Relaxed structures: Y5RhPd4

Films of Y5RhPd4 with (110) faces were cut to different thicknesses. Each has the bulk's composition, and bare surfaces. The in-plane lattice was held at the bulk's, and all atoms relaxed.

Y5RhPd4 (P4/mmm), relaxed in PBEsol:
{"group": "P4/mmm", "cell": {"a": 3.45, "c": 17.21}, "sites": [["Pd", "2h", 0.5, 0.5, 0.1013], ["Pd", "2h", 0.5, 0.5, 0.3025], ["Rh", "1d", 0.5, 0.5, 0.5], ["Y", "1a", 0, 0, 0], ["Y", "2g", 0, 0, 0.2022], ["Y", "2g", 0, 0, 0.4034]]}

The (110) surface of Y5RhPd4 (P4/mmm), 4.9 Å film, relaxed in r2SCAN:
20
Lattice="17.374 0 0 0 4.9296 0 0 0 15.4392" pbc="T T F"
Y 0 2.465 6.431
Y 3.494 2.465 6.425
Y 13.88 2.465 6.425
Y 7.02 2.465 6.462
Y 10.354 2.465 6.462
Pd 1.757 0 6.827
Pd 5.215 0 6.815
Rh 8.687 0 6.832
Pd 12.159 0 6.815
Pd 15.617 0 6.827
Pd 1.757 2.465 8.612
Pd 5.215 2.465 8.624
Rh 8.687 2.465 8.607
Pd 12.159 2.465 8.624
Pd 15.617 2.465 8.612
Y 0 0 9.008
Y 3.494 0 9.014
Y 7.02 0 8.977
Y 10.354 0 8.977
Y 13.88 0 9.014

The (110) surface of Y5RhPd4 (P4/mmm), 4.9 Å film, relaxed in PBEsol:
20
Lattice="17.2103 0 0 0 4.8783 0 0 0 15.4392" pbc="T T F"
Y 0 2.439 6.433
Y 3.462 2.439 6.427
Y 13.748 2.439 6.427
Y 6.952 2.439 6.463
Y 10.259 2.439 6.463
Pd 1.74 0 6.841
Pd 5.164 0 6.83
Rh 8.605 0 6.845
Pd 12.046 0 6.83
Pd 15.47 0 6.841
Pd 1.74 2.439 8.598
Pd 5.164 2.439 8.609
Rh 8.605 2.439 8.594
Pd 12.046 2.439 8.609
Pd 15.47 2.439 8.598
Y 0 0 9.006
Y 3.462 0 9.012
Y 6.952 0 8.976
Y 10.259 0 8.976
Y 13.748 0 9.012

The (110) surface of Y5RhPd4 (P4/mmm), 7.3 Å film, relaxed in r2SCAN:
30
Lattice="17.374 0 0 0 4.9296 0 0 0 17.8784" pbc="T T F"
Y 0 2.465 6.467
Y 3.494 2.465 6.453
Y 7.02 2.465 6.499
Y 10.354 2.465 6.499
Y 13.88 2.465 6.453
Pd 1.751 0 6.699
Pd 5.23 0 6.677
Rh 8.687 0 6.729
Pd 12.144 0 6.677
Pd 15.623 0 6.699
Y 0 0 8.939
Y 3.517 0 8.939
Y 7.019 0 8.939
Y 10.355 0 8.939
Y 13.857 0 8.939
Pd 1.78 2.465 8.939
Pd 5.23 2.465 8.939
Rh 8.687 2.465 8.939
Pd 12.144 2.465 8.939
Pd 15.593 2.465 8.939
Rh 8.687 0 11.149
Pd 1.751 0 11.179
Pd 5.23 0 11.201
Pd 12.144 0 11.201
Pd 15.623 0 11.179
Y 0 2.465 11.412
Y 3.494 2.465 11.425
Y 7.02 2.465 11.38
Y 10.354 2.465 11.38
Y 13.88 2.465 11.425

The (110) surface of Y5RhPd4 (P4/mmm), 7.3 Å film, relaxed in PBEsol:
30
Lattice="17.2103 0 0 0 4.8783 0 0 0 17.8784" pbc="T T F"
Y 0 2.439 6.489
Y 3.462 2.439 6.477
Y 6.95 2.439 6.517
Y 10.26 2.439 6.517
Y 13.748 2.439 6.477
Pd 1.734 0 6.718
Pd 5.181 0 6.699
Rh 8.605 0 6.749
Pd 12.029 0 6.699
Pd 15.476 0 6.718
Y 0 0 8.939
Y 3.481 0 8.939
Y 6.95 0 8.939
Y 10.261 0 8.939
Y 13.729 0 8.939
Pd 1.758 2.439 8.939
Pd 5.176 2.439 8.939
Rh 8.605 2.439 8.939
Pd 12.034 2.439 8.939
Pd 15.452 2.439 8.939
Rh 8.605 0 11.129
Pd 1.734 0 11.161
Pd 5.181 0 11.18
Pd 12.029 0 11.18
Pd 15.476 0 11.161
Y 0 2.439 11.389
Y 3.462 2.439 11.402
Y 6.95 2.439 11.362
Y 10.26 2.439 11.362
Y 13.748 2.439 11.402

The (110) surface of Y5RhPd4 (P4/mmm), 9.8 Å film, relaxed in r2SCAN:
40
Lattice="17.374 0 0 0 4.9296 0 0 0 20.3175" pbc="T T F"
Y 0 2.465 6.417
Y 3.505 2.465 6.413
Y 13.869 2.465 6.413
Y 7.042 2.465 6.462
Y 10.332 2.465 6.462
Pd 1.76 0 6.74
Pd 5.231 0 6.729
Pd 12.143 0 6.729
Pd 15.614 0 6.74
Rh 8.687 0 6.782
Pd 1.758 2.465 8.772
Pd 5.226 2.465 8.79
Rh 8.687 2.465 8.848
Pd 12.148 2.465 8.79
Pd 15.616 2.465 8.772
Y 0 0 8.962
Y 3.508 0 8.963
Y 7.021 0 8.967
Y 10.353 0 8.967
Y 13.866 0 8.963
Y 0 2.465 11.355
Y 3.508 2.465 11.354
Y 7.021 2.465 11.351
Y 10.353 2.465 11.351
Y 13.866 2.465 11.354
Pd 1.758 0 11.545
Pd 5.226 0 11.527
Rh 8.687 0 11.47
Pd 12.148 0 11.527
Pd 15.616 0 11.545
Rh 8.687 2.465 13.536
Pd 1.76 2.465 13.577
Pd 5.231 2.465 13.589
Pd 12.143 2.465 13.589
Pd 15.614 2.465 13.577
Y 0 0 13.9
Y 3.505 0 13.905
Y 7.042 0 13.855
Y 10.332 0 13.855
Y 13.869 0 13.905

The (110) surface of Y5RhPd4 (P4/mmm), 9.8 Å film, relaxed in PBEsol:
40
Lattice="17.2103 0 0 0 4.8783 0 0 0 20.3175" pbc="T T F"
Y 0 2.439 6.442
Y 3.472 2.439 6.441
Y 13.738 2.439 6.441
Y 6.971 2.439 6.495
Y 10.239 2.439 6.495
Pd 1.742 0 6.775
Pd 5.18 0 6.767
Rh 8.605 0 6.816
Pd 12.03 0 6.767
Pd 15.468 0 6.775
Pd 1.737 2.439 8.767
Pd 5.172 2.439 8.791
Rh 8.605 2.439 8.849
Pd 12.038 2.439 8.791
Pd 15.474 2.439 8.767
Y 0 0 8.981
Y 3.472 0 8.983
Y 6.951 0 8.985
Y 10.259 0 8.985
Y 13.739 0 8.983
Y 0 2.439 11.337
Y 3.472 2.439 11.335
Y 6.951 2.439 11.332
Y 10.259 2.439 11.332
Y 13.739 2.439 11.335
Pd 5.172 0 11.527
Rh 8.605 0 11.468
Pd 12.038 0 11.527
Pd 1.737 0 11.55
Pd 15.474 0 11.55
Pd 1.742 2.439 13.542
Rh 8.605 2.439 13.501
Pd 15.468 2.439 13.542
Pd 5.18 2.439 13.55
Pd 12.03 2.439 13.55
Y 6.971 0 13.822
Y 10.239 0 13.822
Y 0 0 13.875
Y 3.472 0 13.876
Y 13.738 0 13.876
